Relaxed structures: GaN

In GaN, a fraction x of the Ga atoms was replaced by Sc. Every composition used one cell of 8 atoms with 4 of these sites, and the atoms and the lattice relaxed.

ScGa3N4 (Cm), relaxed in PBEsol (VASP):
{"group": "Cm", "cell": {"a": 11.913, "b": 3.258, "c": 5.657, "beta": 118.35}, "sites": [["Ga", "2a", 0.0027, 0.5, 0.8329], ["Ga", "2a", 0.2489, 0, 0.9128], ["Ga", "2a", 0.4969, 0.5, 0.3333], ["N", "2a", 0.1818, 0, 0.5286], ["N", "2a", 0.1892, 0.5, 0.0091], ["N", "2a", 0.4393, 0, 0.1036], ["N", "2a", 0.4446, 0.5, 0.6139], ["Sc", "2a", 0.2465, 0.5, 0.4158]]}

ScGa3N4 (Cm), relaxed in LDA (GPAW):
{"group": "Cm", "cell": {"a": 11.89, "b": 3.259, "c": 5.659, "beta": 118.37}, "sites": [["Ga", "2a", 0.0021, 0.5, 0.8325], ["Ga", "2a", 0.2492, 0, 0.9134], ["Ga", "2a", 0.497, 0.5, 0.333], ["N", "2a", 0.1836, 0, 0.5271], ["N", "2a", 0.1898, 0.5, 0.0131], ["N", "2a", 0.4398, 0, 0.1041], ["N", "2a", 0.4426, 0.5, 0.6116], ["Sc", "2a", 0.246, 0.5, 0.4154]]}

ScGaN2 (Cm), relaxed in PBEsol (VASP):
{"group": "Cm", "cell": {"a": 11.32, "b": 3.375, "c": 6.092, "beta": 121.77}, "sites": [["Ga", "2a", 0.2483, 0.5, 0.0743], ["Ga", "2a", 0.499, 0.5, 0.6489], ["N", "2a", 0.0353, 0.5, 0.8533], ["N", "2a", 0.0646, 0, 0.4212], ["N", "2a", 0.2876, 0.5, 0.4296], ["N", "2a", 0.3073, 0, 0.9956], ["Sc", "2a", 0.027, 0.5, 0.2043], ["Sc", "2a", 0.2809, 0, 0.6229]]}

ScGaN2 (Cm), relaxed in LDA (GPAW):
{"group": "Cm", "cell": {"a": 11.208, "b": 3.371, "c": 6.08, "beta": 122.12}, "sites": [["Ga", "2a", 0.2492, 0.5, 0.0753], ["Ga", "2a", 0.4995, 0.5, 0.6503], ["N", "2a", 0.034, 0.5, 0.8546], ["N", "2a", 0.064, 0, 0.4166], ["N", "2a", 0.2852, 0.5, 0.4311], ["N", "2a", 0.3077, 0, 0.9926], ["Sc", "2a", 0.029, 0.5, 0.2058], ["Sc", "2a", 0.2815, 0, 0.6238]]}

Sc3GaN4 (Cm), relaxed in PBEsol (VASP):
{"group": "Cm", "cell": {"a": 11.068, "b": 3.546, "c": 6.315, "beta": 124.74}, "sites": [["Ga", "2a", 0.0147, 0, 0.6738], ["N", "2a", 0.0321, 0.5, 0.8501], ["N", "2a", 0.0354, 0, 0.3876], ["N", "2a", 0.2772, 0.5, 0.4409], ["N", "2a", 0.2999, 0, 0.9657], ["Sc", "2a", 0.0326, 0.5, 0.2047], ["Sc", "2a", 0.2752, 0.5, 0.1045], ["Sc", "2a", 0.2829, 0, 0.6227]]}
